Relaxed structures: La2PdO4

Hydrostatic pressure was applied to La2PdO4. The atoms and the lattice relaxed at each pressure.

La2PdO4 (I4/mmm), unstable to distortion according to a learned potential, relaxed in r2SCAN (VASP):
{"group": "I4/mmm", "cell": {"a": 4.066, "c": 12.563}, "sites": [["La", "4e", 0, 0, 0.3492], ["O", "4c", 0, 0.5, 0], ["O", "4d", 0, 0.5, 0.25], ["Pd", "2a", 0, 0, 0]]}

La2PdO4 (I4/mmm), unstable to distortion according to a learned potential, relaxed in PBE (VASP):
{"group": "I4/mmm", "cell": {"a": 4.087, "c": 12.646}, "sites": [["La", "4e", 0, 0, 0.3486], ["O", "4c", 0, 0.5, 0], ["O", "4d", 0, 0.5, 0.25], ["Pd", "2a", 0, 0, 0]]}

La2PdO4 (I4/mmm), at 2 GPa, relaxed in r2SCAN (VASP):
{"group": "I4/mmm", "cell": {"a": 4.052, "c": 12.469}, "sites": [["La", "4e", 0, 0, 0.3496], ["O", "4c", 0, 0.5, 0], ["O", "4d", 0, 0.5, 0.25], ["Pd", "2a", 0, 0, 0]]}

La2PdO4 (I4/mmm), at 2 GPa, relaxed in PBE (VASP):
{"group": "I4/mmm", "cell": {"a": 4.072, "c": 12.542}, "sites": [["La", "4e", 0, 0, 0.349], ["O", "4c", 0, 0.5, 0], ["O", "4d", 0, 0.5, 0.25], ["Pd", "2a", 0, 0, 0]]}

La2PdO4 (I4/mmm), at 4 GPa, relaxed in r2SCAN (VASP):
{"group": "I4/mmm", "cell": {"a": 4.038, "c": 12.38}, "sites": [["La", "4e", 0, 0, 0.35], ["O", "4c", 0, 0.5, 0], ["O", "4d", 0, 0.5, 0.25], ["Pd", "2a", 0, 0, 0]]}

La2PdO4 (I4/mmm), at 4 GPa, relaxed in PBE (VASP):
{"group": "I4/mmm", "cell": {"a": 4.057, "c": 12.445}, "sites": [["La", "4e", 0, 0, 0.3494], ["O", "4c", 0, 0.5, 0], ["O", "4d", 0, 0.5, 0.25], ["Pd", "2a", 0, 0, 0]]}

La2PdO4 (I4/mmm), at 6 GPa, relaxed in r2SCAN (VASP):
{"group": "I4/mmm", "cell": {"a": 4.026, "c": 12.297}, "sites": [["La", "4e", 0, 0, 0.3503], ["O", "4c", 0, 0.5, 0], ["O", "4d", 0, 0.5, 0.25], ["Pd", "2a", 0, 0, 0]]}

La2PdO4 (I4/mmm), at 6 GPa, relaxed in PBE (VASP):
{"group": "I4/mmm", "cell": {"a": 4.044, "c": 12.354}, "sites": [["La", "4e", 0, 0, 0.3498], ["O", "4c", 0, 0.5, 0], ["O", "4d", 0, 0.5, 0.25], ["Pd", "2a", 0, 0, 0]]}

La2PdO4 (I4/mmm), at 8 GPa, relaxed in r2SCAN (VASP):
{"group": "I4/mmm", "cell": {"a": 4.015, "c": 12.217}, "sites": [["La", "4e", 0, 0, 0.3506], ["O", "4c", 0, 0.5, 0], ["O", "4d", 0, 0.5, 0.25], ["Pd", "2a", 0, 0, 0]]}

La2PdO4 (I4/mmm), at 8 GPa, relaxed in PBE (VASP):
{"group": "I4/mmm", "cell": {"a": 4.031, "c": 12.268}, "sites": [["La", "4e", 0, 0, 0.3501], ["O", "4c", 0, 0.5, 0], ["O", "4d", 0, 0.5, 0.25], ["Pd", "2a", 0, 0, 0]]}
